Relaxed structures: Cs2NiP2S6

In Cs2NiP2S6, one Cs atom in 8 was replaced by Rb or Ba. All runs used one cell of 44 atoms, in which the atoms and the lattice relaxed.

Cs2NiP2S6 (P21/c), spin-polarized, relaxed in r2SCAN:
{"group": "P2_1/c", "cell": {"a": 5.956, "b": 12.872, "c": 9.473, "beta": 124.91}, "sites": [["Cs", "4e", 0.2961, 0.1716, 0.5302], ["Ni", "2a", 0, 0, 0], ["P", "4e", 0.3343, 0.5382, 0.3805], ["S", "4e", 0.0275, 0.0674, 0.7667], ["S", "4e", 0.2069, 0.655, 0.4621], ["S", "4e", 0.4766, 0.0743, 0.2335]]}

Rb substituting for Cs in Cs2NiP2S6 (P21/c), 1 in 8, spin-polarized, relaxed in r2SCAN:
44
Lattice="5.4385 -0.0085 -7.7221 6.4656 -0.0173 7.7708 -5.9243 -12.7972 -0.0192" pbc="T T T"
Ni -0.47 -12.783 -7.729
S 1.091 -11.849 -5.915
S 4.022 -0.86 -5.892
S 4.156 -4.423 -4.145
Cs 7.087 -2.208 -4.065
Ni 2.718 -6.429 -3.867
Rb -1.607 -10.611 -3.613
S 1.27 -8.442 -3.594
P 0.075 -6.939 -2.958
P 6.031 -6.917 -2.926
S -1.675 -7.421 -2.092
S 1.279 -5.584 -2.056
S 4.282 -7.375 -2.048
S 7.243 -5.565 -2.033
S 1.484 -11.924 -1.78
S 4.401 -0.91 -1.819
P 2.653 -0.464 -0.929
P 8.61 -0.492 -0.872
Cs -1.591 -4.217 -0.25
S 1.452 -1.973 -0.307
S 7.402 -1.998 -0.257
Cs 4.365 -4.199 -0.224
Ni 0.042 -12.794 0.012
Cs 1.615 -8.614 0.243
S -1.394 -10.797 0.304
Cs 7.563 -8.626 0.259
S 4.557 -10.807 0.361
P -2.601 -12.3 0.922
P 3.354 -12.315 0.975
S 1.604 -11.857 1.849
S 4.524 -0.875 1.82
S -1.283 -7.273 2.048
S 4.663 -7.294 2.065
S 7.625 -5.48 2.093
S 1.669 -5.447 2.064
P -0.078 -5.914 2.942
P 5.874 -5.947 2.965
S 4.679 -4.443 3.608
Cs 7.597 -2.222 3.676
Ni 3.233 -6.429 3.877
Cs -1.104 -10.611 4.101
S 1.79 -8.413 4.157
S 1.996 -11.91 5.941
S 4.919 -0.948 5.972

Rb substituting for Cs in Cs2NiP2S6 (P21/c), 1 in 8, spin-polarized, relaxed in PBEsol:
44
Lattice="5.299 -0.0068 -7.5438 6.3992 -0.0138 7.6614 -5.8269 -12.5687 -0.0547" pbc="T T T"
Ni -0.516 -12.557 -7.588
S 0.934 -11.658 -5.811
S 3.923 -0.875 -5.737
S 4.031 -4.314 -4.054
Cs 6.921 -2.182 -3.967
Ni 2.648 -6.308 -3.779
Rb -1.576 -10.407 -3.538
S 1.259 -8.312 -3.506
P 0.047 -6.809 -2.886
P 5.9 -6.791 -2.818
S -1.75 -7.262 -2.079
S 4.106 -7.215 -1.993
S 1.254 -5.45 -1.986
S 7.116 -5.434 -1.928
S 1.43 -11.684 -1.765
S 4.408 -0.867 -1.738
P 2.61 -0.457 -0.909
P 8.462 -0.484 -0.825
Cs -1.586 -4.129 -0.276
S 1.397 -1.967 -0.302
Cs 4.27 -4.104 -0.214
S 7.241 -1.99 -0.224
Ni 0.032 -12.566 0.01
S -1.349 -10.574 0.305
Cs 1.601 -8.473 0.266
Cs 7.445 -8.482 0.317
S 4.497 -10.585 0.391
P -2.57 -12.078 0.909
P 3.281 -12.095 0.988
S 1.483 -11.671 1.803
S 4.462 -0.884 1.84
S -1.258 -7.168 1.979
S 4.585 -7.183 2.028
S 1.744 -5.372 2.048
S 7.597 -5.398 2.109
P -0.049 -5.807 2.869
P 5.8 -5.832 2.925
S 4.591 -4.328 3.554
Cs 7.467 -2.195 3.632
Ni 3.201 -6.31 3.824
Cs -1.048 -10.403 4.036
S 1.812 -8.288 4.102
S 1.98 -11.67 5.815
S 4.96 -0.909 5.899

Rb substituting for Cs in Cs2NiP2S6 (P21/c), 1 in 8, spin-polarized, relaxed in HSE06:
44
Lattice="5.4005 -0.011 -7.7947 6.5903 -0.0189 7.9635 -5.9632 -12.9208 -0.08" pbc="T T T"
S 1.017 -11.988 -6.032
S 3.941 -0.865 -5.983
S 4.167 -4.49 -4.18
Cs 7.078 -2.234 -4.071
Ni 2.699 -6.494 -3.903
Rb -1.631 -10.71 -3.661
S 1.219 -8.504 -3.634
P 0.018 -7 -3.024
P 6.018 -6.979 -2.931
S -1.74 -7.475 -2.178
S 4.263 -7.434 -2.069
S 1.215 -5.658 -2.103
S 7.222 -5.637 -2.02
S 1.537 -12.05 -1.766
S 4.448 -0.897 -1.775
P 2.693 -0.457 -0.905
P 8.693 -0.491 -0.787
Cs -1.624 -4.257 -0.283
S 1.486 -1.969 -0.32
Cs 4.378 -4.238 -0.196
S 7.479 -1.998 -0.205
Ni -5.946 -12.899 -0.071
Ni 0.051 -12.919 0.013
S -1.417 -10.924 0.313
Cs 1.652 -8.701 0.279
S 4.575 -10.939 0.422
Cs 7.636 -8.717 0.354
P -2.63 -12.431 0.894
P 3.369 -12.45 1.006
S 1.611 -11.999 1.862
S 4.524 -0.878 1.864
S -1.219 -7.328 2.096
S 1.73 -5.516 2.148
S 4.769 -7.35 2.171
S 7.729 -5.552 2.235
P -0.023 -5.979 3.007
P 5.973 -6.014 3.089
S 4.774 -4.509 3.706
Cs 7.676 -2.247 3.803
Ni 3.296 -6.494 3.976
Cs -1.053 -10.713 4.158
S 1.819 -8.474 4.254
S 2.13 -12.031 6.088
S 5.047 -0.938 6.147

Ba substituting for Cs in Cs2NiP2S6 (P21/c), 1 in 8, spin-polarized, relaxed in r2SCAN:
44
Lattice="5.5362 -0.0927 -7.7537 6.4651 -0.05 7.7202 -5.8446 -12.5341 -0.0304" pbc="T T T"
S 1.436 -11.693 -6.021
S 4.291 -0.914 -5.89
S 4.237 -4.394 -4.174
Cs 7.317 -2.227 -4.061
Ni 2.784 -6.387 -3.914
S 1.19 -8.539 -3.602
Ba -1.721 -10.35 -3.501
P 0.116 -6.951 -2.959
P 6.119 -6.903 -2.973
S 4.389 -7.375 -2.077
S 1.364 -5.623 -2.089
S 7.359 -5.567 -2.097
S 4.312 -0.909 -2.132
S -1.619 -7.4 -2.039
S 1.691 -11.647 -1.74
P 2.651 -0.483 -1.07
P 8.707 -0.48 -0.781
S 1.483 -1.988 -0.418
Cs 4.454 -4.177 -0.3
Cs -1.57 -4.137 -0.252
Ni 5.89 -0.145 -0.339
S 7.484 -1.995 -0.239
Ni -5.754 -12.487 -0.014
S -1.256 -10.564 0.017
Cs 1.707 -8.504 0.249
Cs 7.704 -8.53 0.199
S 4.904 -10.614 0.313
P -2.409 -12.07 0.74
P 3.696 -12.06 1.045
S 4.674 -0.883 1.61
S 7.627 -5.503 2.031
S 1.62 -5.332 2.021
S 4.654 -7.318 2.059
S -1.337 -7.154 2.054
S 2.275 -11.405 2.277
P 5.894 -5.967 2.931
P -0.108 -5.803 2.933
S 4.715 -4.448 3.565
Cs 7.65 -2.239 3.551
Ni 3.197 -6.348 3.796
Cs -1.099 -10.454 3.953
S 1.763 -8.319 4.093
S 2.074 -11.641 5.823
S 4.887 -0.892 6.029

Ba substituting for Cs in Cs2NiP2S6 (P21/c), 1 in 8, spin-polarized, relaxed in PBEsol:
44
Lattice="5.3783 -0.0781 -7.5597 6.4099 -0.0467 7.6193 -5.7573 -12.3065 -0.0653" pbc="T T T"
S 1.249 -11.483 -5.871
S 4.161 -0.911 -5.711
S 4.151 -4.229 -4.076
Cs 7.155 -2.176 -3.926
Ni 2.741 -6.209 -3.805
Ba -1.746 -10.16 -3.469
S 1.085 -8.5 -3.473
P 0.074 -6.85 -2.895
P 5.972 -6.766 -2.851
S -1.751 -7.218 -2.07
S 4.281 -0.878 -2.064
S 4.171 -7.186 -2.045
S 1.327 -5.524 -2.015
S 7.218 -5.447 -1.951
S 1.615 -11.398 -1.707
P 2.577 -0.479 -1.039
P 8.551 -0.456 -0.711
S 1.407 -1.986 -0.381
Cs 4.341 -4.067 -0.281
Cs -1.57 -4.047 -0.28
Ni 5.754 -0.129 -0.317
S 7.299 -1.964 -0.192
Ni -5.676 -12.261 -0.035
S -1.231 -10.349 -0.011
Cs 1.686 -8.357 0.282
Cs 7.587 -8.388 0.289
S 4.818 -10.375 0.382
P -2.402 -11.845 0.728
P 3.593 -11.826 1.089
S 4.62 -0.874 1.624
S 4.601 -7.194 2.013
S -1.289 -7.009 1.974
S 1.757 -5.259 2.038
S 7.64 -5.419 2.083
S 2.158 -11.178 2.314
P 5.846 -5.851 2.899
P -0.042 -5.673 2.861
S 4.653 -4.336 3.532
Cs 7.539 -2.204 3.549
Ni 3.208 -6.258 3.784
Cs -1.078 -10.237 3.861
S 1.776 -8.207 4.031
S 2.028 -11.405 5.725
S 4.93 -0.853 5.961

Ba substituting for Cs in Cs2NiP2S6 (P21/c), 1 in 8, spin-polarized, relaxed in HSE06:
44
Lattice="5.5384 -0.1072 -7.8424 6.5722 -0.1196 7.8838 -5.811 -12.6003 -0.0277" pbc="T T T"
S 1.551 -11.791 -6.158
S 4.317 -0.823 -5.93
S 4.288 -4.469 -4.195
Cs 7.403 -2.222 -4.04
Ni 2.803 -6.464 -3.933
S 1.151 -8.619 -3.68
Ba -1.617 -10.644 -3.459
P 0.062 -7.047 -3.04
P 6.13 -6.989 -2.996
S 4.151 -1.091 -2.315
S -1.72 -7.501 -2.206
S 4.365 -7.43 -2.142
S 1.303 -5.769 -2.095
S 7.377 -5.689 -2.082
S 1.869 -11.763 -1.657
P 2.665 -0.55 -1.108
P 8.828 -0.508 -0.659
S 1.466 -1.996 -0.389
Cs 4.511 -4.161 -0.29
Cs -1.577 -4.118 -0.265
Ni 0.326 -12.683 -0.11
S 7.641 -2.034 -0.106
Ni -5.696 -12.521 0.002
S -1.163 -10.688 -0.044
Cs 7.884 -8.674 0.297
Cs 1.8 -8.619 0.314
S 5.074 -10.707 0.367
P -2.307 -12.195 0.677
P 3.865 -12.124 1.138
S 4.711 -0.898 1.641
S 4.758 -7.343 2.1
S -1.272 -7.188 2.1
S 1.703 -5.397 2.144
S 7.775 -5.622 2.201
S 2.483 -11.442 2.4
P 6.005 -6.071 3.045
P -0.051 -5.856 3.012
Cs 7.728 -2.243 3.62
S 4.845 -4.557 3.719
Ni 3.281 -6.46 3.911
Cs -1.023 -10.611 4.037
S 1.766 -8.393 4.186
S 2.254 -11.792 5.996
S 5.011 -0.921 6.244
